Relaxed structures: BaTi3O6

Hydrostatic pressure was applied to BaTi3O6. The atoms and the lattice relaxed at each pressure.

BaTi3O6 (P4/mmm), spin-polarized, unstable to distortion according to a learned potential, relaxed in PBE (Quantum ESPRESSO):
{"group": "P4/mmm", "cell": {"a": 3.968, "c": 7.72}, "sites": [["Ba", "1d", 0.5, 0.5, 0.5], ["O", "1a", 0, 0, 0], ["O", "1b", 0, 0, 0.5], ["O", "4i", 0, 0.5, 0.2217], ["Ti", "1c", 0.5, 0.5, 0], ["Ti", "2g", 0, 0, 0.2364]]}

BaTi3O6 (P4/mmm), at 3 GPa, spin-polarized, relaxed in PBE (Quantum ESPRESSO):
{"group": "P4/mmm", "cell": {"a": 3.945, "c": 7.677}, "sites": [["Ba", "1d", 0.5, 0.5, 0.5], ["O", "1a", 0, 0, 0], ["O", "1b", 0, 0, 0.5], ["O", "4i", 0, 0.5, 0.2216], ["Ti", "1c", 0.5, 0.5, 0], ["Ti", "2g", 0, 0, 0.2369]]}

BaTi3O6 (P4/mmm), at 6 GPa, spin-polarized, relaxed in PBE (Quantum ESPRESSO):
{"group": "P4/mmm", "cell": {"a": 3.924, "c": 7.637}, "sites": [["Ba", "1d", 0.5, 0.5, 0.5], ["O", "1a", 0, 0, 0], ["O", "1b", 0, 0, 0.5], ["O", "4i", 0, 0.5, 0.2215], ["Ti", "1c", 0.5, 0.5, 0], ["Ti", "2g", 0, 0, 0.2373]]}

BaTi3O6 (P4/mmm), at 12 GPa, spin-polarized, relaxed in PBE (Quantum ESPRESSO) (doubtful: the run may have ended in a false, metastable or unconverged electronic or spin state):
{"group": "P4/mmm", "cell": {"a": 3.871, "c": 7.612}, "sites": [["Ba", "1d", 0.5, 0.5, 0.5], ["O", "1a", 0, 0, 0], ["O", "1b", 0, 0, 0.5], ["O", "4i", 0, 0.5, 0.2235], ["Ti", "1c", 0.5, 0.5, 0], ["Ti", "2g", 0, 0, 0.2393]]}
